Relaxed structures: NbNiAl2

In NbNiAl2, every Al atom was replaced by Si or Cu. Each began in the structure of NbNiAl2, and the atoms and the lattice relaxed within its symmetry.

NbNiSi2 (I-4m2), unstable to distortion according to a learned potential, relaxed in PBEsol (VASP):
{"group": "I-4m2", "cell": {"a": 3.532, "c": 8.52}, "sites": [["Nb", "2a", 0, 0, 0], ["Ni", "2c", 0, 0.5, 0.25], ["Si", "2b", 0, 0, 0.5], ["Si", "2d", 0, 0.5, 0.75]]}

NbNiCu2 (F-43m), unstable to distortion according to a learned potential, relaxed in PBEsol (VASP):
{"group": "F-43m", "cell": {"a": 5.887}, "sites": [["Cu", "4b", 0, 0, 0.5], ["Cu", "4c", 0.25, 0.25, 0.25], ["Nb", "4a", 0, 0, 0], ["Ni", "4d", 0.25, 0.25, 0.75]]}

NbNiCu2 (F-43m), unstable to distortion according to a learned potential, relaxed in r2SCAN (VASP):
{"group": "F-43m", "cell": {"a": 5.902}, "sites": [["Cu", "4b", 0, 0, 0.5], ["Cu", "4c", 0.25, 0.25, 0.25], ["Nb", "4a", 0, 0, 0], ["Ni", "4d", 0.25, 0.25, 0.75]]}

NbNiSi2 (I-4m2), held on the lattice of NbNiAl2, spin-polarized, relaxed in PBE (Quantum ESPRESSO):
{"group": "I-4m2", "cell": {"a": 3.804, "c": 8.204}, "sites": [["Nb", "2a", 0, 0, 0], ["Ni", "2c", 0, 0.5, 0.25], ["Si", "2b", 0, 0, 0.5], ["Si", "2d", 0, 0.5, 0.75]]}

NbNiSi2 (I-4m2), held on the lattice of NbNiAl2, spin-polarized, relaxed in PBEsol (VASP):
{"group": "I-4m2", "cell": {"a": 3.775, "c": 8.122}, "sites": [["Nb", "2a", 0, 0, 0], ["Ni", "2c", 0, 0.5, 0.25], ["Si", "2b", 0, 0, 0.5], ["Si", "2d", 0, 0.5, 0.75]]}
